Relaxed structures: In5As3Sb2

Films of In5As3Sb2 with (100) faces were cut to different thicknesses. Each has the bulk's composition, and bare surfaces. Indices refer to the conventional cell of the ordered crystal (Imm2). On the cubic axes of the simpler crystal in which As and Sb aren't told apart, (100) is of the type {110}. The in-plane lattice was held at the bulk's, and all atoms relaxed.

The (100) surface of In5As3Sb2 (Imm2), 4.5 Å film, relaxed in PBE (Quantum ESPRESSO):
20
Lattice="6.3339 0 0 0 22.533 0 0 0 15.2539" pbc="T T F"
Sb 1.808 4.519 6.043
Sb 1.808 18.014 6.043
As 1.834 0 6.246
As 1.819 9.083 6.336
As 1.819 13.45 6.336
In 2.969 2.195 7.235
In 2.969 20.338 7.235
In 2.889 6.847 7.316
In 2.889 15.686 7.316
In 2.949 11.267 7.367
In 6.116 0 7.887
In 6.056 4.42 7.938
In 6.056 18.113 7.938
In 6.136 9.072 8.019
In 6.136 13.461 8.019
As 4.986 2.183 8.918
As 4.986 20.35 8.918
As 5.001 11.267 9.008
Sb 4.975 6.748 9.211
Sb 4.975 15.786 9.211

The (100) surface of In5As3Sb2 (Imm2), 6.8 Å film, relaxed in PBE (Quantum ESPRESSO):
30
Lattice="6.3339 0 0 0 22.533 0 0 0 17.5078" pbc="T T F"
Sb 1.504 4.46 6.119
Sb 1.504 18.073 6.119
As 1.594 0 6.345
As 1.555 9.127 6.31
As 1.555 13.406 6.31
In 2.997 2.176 6.945
In 2.838 6.869 6.871
In 2.838 15.664 6.871
In 2.997 20.357 6.945
In 2.994 11.267 6.958
In 0.329 0 8.754
As 4.987 2.175 8.754
In 0.256 4.379 8.754
Sb 4.985 6.789 8.754
In 0.359 9.127 8.754
As 5.002 11.267 8.754
In 0.359 13.406 8.754
Sb 4.985 15.744 8.754
In 0.256 18.154 8.754
As 4.987 20.358 8.754
In 2.994 11.267 10.55
In 2.997 2.176 10.563
In 2.838 6.869 10.637
In 2.838 15.664 10.637
In 2.997 20.357 10.563
As 1.594 0 11.162
As 1.555 9.127 11.198
As 1.555 13.406 11.198
Sb 1.504 4.46 11.389
Sb 1.504 18.073 11.389

The (100) surface of In5As3Sb2 (Imm2), 9.0 Å film, relaxed in PBE (Quantum ESPRESSO):
40
Lattice="6.3339 0 0 0 22.533 0 0 0 19.7618" pbc="T T F"
Sb 1.542 4.459 6.039
Sb 1.542 18.074 6.039
As 1.6 0 6.324
As 1.56 9.148 6.312
As 1.56 13.385 6.312
In 2.76 6.874 6.979
In 2.76 15.659 6.979
In 2.925 2.179 7.074
In 2.946 11.267 7.134
In 2.925 20.354 7.074
In 0.095 4.39 8.527
In 0.095 18.143 8.527
In 0.195 0 8.609
In 0.226 9.113 8.644
In 0.226 13.42 8.644
As 4.916 2.172 8.834
Sb 4.888 6.791 8.837
Sb 4.888 15.742 8.837
As 4.916 20.361 8.834
As 4.936 11.267 8.892
As 1.769 0 10.87
Sb 1.721 4.475 10.924
As 1.749 9.094 10.928
As 1.749 13.439 10.928
Sb 1.721 18.058 10.924
In 3.393 2.154 11.118
In 3.393 20.379 11.118
In 3.262 6.876 11.235
In 3.362 11.267 11.153
In 3.262 15.657 11.235
In 6.113 0 12.628
In 6.092 9.088 12.688
In 6.092 13.445 12.688
In 5.927 4.392 12.783
In 5.927 18.141 12.783
As 4.727 2.118 13.449
As 4.767 11.267 13.438
As 4.727 20.415 13.449
Sb 4.709 6.808 13.722
Sb 4.709 15.725 13.722
